Tetragonal RbKLi2Te2 from first principles

RbKLi2Te2 was built from RbKLi2S2 (P4mm) by replacing S by Te.

How was it computed?
r2SCAN: meta-GGA DFT (VASP), gave the structure
PBEsol: plane-wave DFT (Quantum ESPRESSO), relaxed for itself

Computing times, on virtual CPUs of a shared Intel Xeon server
Method | k-points | One run
r2SCAN (VASP) | 6×6×4 | not given
PBEsol (Quantum ESPRESSO) | 6×6×4 | 3.2 min on 1 CPU
r2SCAN+D3(BJ) (GPAW) | 6×6×4 | not given
HSE06 (VASP) | 3×3×2 | not given
DD-r2SCANH (VASP) | 3×3×2 | not given
One run is the wall time to compute the 6-atom cell from scratch, at fixed geometry with those k-points, plus any analysis of its bands, orbitals and charges, which differs between methods. One run of DD-r2SCANH (VASP) leaves out the run for its permittivity.

Spin-orbit coupling is left out of the gap, though the crystal holds Te. A mobility here is the drift mobility that phonons alone allow, with no impurities, defects or alloy disorder; a Hall mobility can be 0.6 to 2 times that. It is from the Boltzmann equation at the r2SCAN geometry, with bands fitted to a separate HSE06 run and spin–orbit coupling added. The phonons and couplings are PBEsol's, as the program for them takes no meta-GGA. The phonons are adjusted to match the speeds of sound and zone-centre vibrations of r2SCAN (VASP), and PBEsol's permittivity is lowered by a rule tuned to measured ones. In tests with r2SCAN the mobility was 0.7 to 1.2 times the highest measured one for the purest crystals (Si, Ge, GaAs and InP). Across 33 crystals this ratio was typically 1.3, as it was with PBEsol, and between 0.8 and 5 in four cases out of five. A change of under about 10% can be numerical.

Where are the atoms?
The crystal is tetragonal (P4mm). Its primitive cell in extended XYZ format, in Å:
6
Lattice="4.8963 0 0 0 4.8963 0 0 0 7.8591" pbc="T T T"
Li 2.448 0 5.127
Li 0 2.448 5.127
Te 0 0 3.607
Te 2.448 2.448 6.626
K 2.448 2.448 2.539
Rb 0 0 7.797

What does the calculation predict?
Property | Method and value
Band gap (eV) | r2SCAN gives 2.95, PBEsol gives 2.35
Formation energy (eV/atom) | r2SCAN gives −1.269, PBEsol gives −1.064
Volume per atom (Å³) | r2SCAN gives 31.40, PBEsol gives 30.20
Electron mobility at 300 K (mean over directions), in cm²/(V s) | r2SCAN gives 97.7

In r2SCAN the gap is nearly direct; the valence edge is mainly Te p; the conduction edge is mainly Te s. The hybrid DD-r2SCANH in the program VASP disagrees on the band gap, giving 3.99 eV.

What is known of its stability?
At 0 K, r2SCAN finds no imaginary vibration at the zone centre.